Crystal record: SrInCdSb2 (P3m1)

SrInCdSb2 was built from EuInCdSb2 (P3m1; itself made from EuCd2Sb2 by substitution) by replacing Eu by Sr.

How was it computed?
Structure relaxed by r2SCAN in the program VASP. Relaxed separately: PBEsol (VASP), the machine-learned potential MACE-MPA-0 and rVV10 (Quantum ESPRESSO).

Computing times, on virtual CPUs of a shared Intel Xeon server
Method | k-points | One run
r2SCAN (VASP) | 8×8×5 | not given
r2SCAN (GPAW) | 8×8×5 | 2.4 min on 8 CPUs
PBEsol (VASP) | 8×8×5 | not given
rVV10 (Quantum ESPRESSO) | 8×8×5 | not given
LAK (VASP) | 8×8×5 | not given
MACE-MPA-0 | n/a | under 1 s on 1 CPU
One run is the wall time to compute the 5-atom cell from scratch, at fixed geometry with those k-points, plus any analysis of its bands, orbitals and charges, which differs between methods.

The density of states is a broadened average over interpolated bands, and can be 20% or more from the value at the Fermi level itself.

Where are the atoms?
The crystal is trigonal (P3m1). Its primitive cell in JSON:
{"lattice_angstrom": [[4.9886, 0.0, 0.0], [-2.4943, 4.3203, 0.0], [0.0, 0.0, 7.4391]], "species": ["Cd", "In", "Sb", "Sb", "Sr"], "fractional": [[0.0, 0.0, 0.3497], [0.6667, 0.3333, 0.6474], [0.0, 0.0, 0.7455], [0.6667, 0.3333, 0.2526], [0.3333, 0.6667, 0.0048]]}

What is known of its stability?
At 0 K, PBEsol finds almost no stiffness against one strain.

What does the calculation predict?
Property | Method and value
Formation energy (eV/atom) | r2SCAN gives −0.550, PBEsol gives −0.420, MACE-MPA-0 gives −0.453, rVV10 gives −0.420
Bulk modulus (GPa) | MACE-MPA-0 gives 32
Density of states within 0.4 eV of E_F (states/eV per atom) | r2SCAN gives 0.27, PBEsol gives 0.28, rVV10 gives 0.30